Relaxed structures: TiRuIrAl

Hydrostatic pressure was applied to TiRuIrAl. The atoms and the lattice relaxed at each pressure.

TiRuIrAl (P4mm), relaxed in LDA (Quantum ESPRESSO):
{"group": "P4mm", "cell": {"a": 3.015, "c": 5.94}, "sites": [["Al", "1a", 0, 0, 0.4949], ["Ir", "1b", 0.5, 0.5, 0.7468], ["Ru", "1b", 0.5, 0.5, 0.2491], ["Ti", "1a", 0, 0, 0.0093]]}

TiRuIrAl (P4mm), relaxed in optB88-vdW (CP2K):
{"group": "P4mm", "cell": {"a": 3.07, "c": 6.035}, "sites": [["Al", "1a", 0, 0, 0.4949], ["Ir", "1b", 0.5, 0.5, 0.7468], ["Ru", "1b", 0.5, 0.5, 0.2493], ["Ti", "1a", 0, 0, 0.009]]}

TiRuIrAl (P4mm), at 3 GPa, relaxed in PBEsol (GPAW):
{"group": "P4mm", "cell": {"a": 3.027, "c": 5.964}, "sites": [["Al", "1a", 0, 0, 0.495], ["Ir", "1b", 0.5, 0.5, 0.7469], ["Ru", "1b", 0.5, 0.5, 0.2493], ["Ti", "1a", 0, 0, 0.0089]]}

TiRuIrAl (P4mm), at 3 GPa, relaxed in LDA (Quantum ESPRESSO):
{"group": "P4mm", "cell": {"a": 3.002, "c": 5.921}, "sites": [["Al", "1a", 0, 0, 0.4947], ["Ir", "1b", 0.5, 0.5, 0.7465], ["Ru", "1b", 0.5, 0.5, 0.2494], ["Ti", "1a", 0, 0, 0.0094]]}

TiRuIrAl (P4mm), at 6 GPa, relaxed in PBEsol (GPAW):
{"group": "P4mm", "cell": {"a": 3.015, "c": 5.944}, "sites": [["Al", "1a", 0, 0, 0.4949], ["Ir", "1b", 0.5, 0.5, 0.7466], ["Ru", "1b", 0.5, 0.5, 0.2495], ["Ti", "1a", 0, 0, 0.0089]]}

TiRuIrAl (P4mm), at 6 GPa, relaxed in LDA (Quantum ESPRESSO):
{"group": "P4mm", "cell": {"a": 2.99, "c": 5.903}, "sites": [["Al", "1a", 0, 0, 0.4946], ["Ir", "1b", 0.5, 0.5, 0.7462], ["Ru", "1b", 0.5, 0.5, 0.2497], ["Ti", "1a", 0, 0, 0.0095]]}

TiRuIrAl (P4mm), at 9 GPa, relaxed in PBEsol (GPAW):
{"group": "P4mm", "cell": {"a": 3.002, "c": 5.925}, "sites": [["Al", "1a", 0, 0, 0.4947], ["Ir", "1b", 0.5, 0.5, 0.7464], ["Ru", "1b", 0.5, 0.5, 0.2498], ["Ti", "1a", 0, 0, 0.0091]]}

TiRuIrAl (P4mm), at 9 GPa, relaxed in LDA (Quantum ESPRESSO):
{"group": "P4mm", "cell": {"a": 2.978, "c": 5.886}, "sites": [["Al", "1a", 0, 0, 0.4944], ["Ir", "1b", 0.5, 0.5, 0.746], ["Ru", "1b", 0.5, 0.5, 0.25], ["Ti", "1a", 0, 0, 0.0096]]}

TiRuIrAl (P4mm), at 9 GPa, relaxed in r2SCAN (GPAW):
{"group": "P4mm", "cell": {"a": 3.017, "c": 5.953}, "sites": [["Al", "1a", 0, 0, 0.4949], ["Ir", "1b", 0.5, 0.5, 0.746], ["Ru", "1b", 0.5, 0.5, 0.2503], ["Ti", "1a", 0, 0, 0.0088]]}

TiRuIrAl (P4mm), at 9 GPa, relaxed in optB88-vdW (CP2K):
{"group": "P4mm", "cell": {"a": 3.028, "c": 5.972}, "sites": [["Al", "1a", 0, 0, 0.4945], ["Ir", "1b", 0.5, 0.5, 0.7458], ["Ru", "1b", 0.5, 0.5, 0.2503], ["Ti", "1a", 0, 0, 0.0094]]}
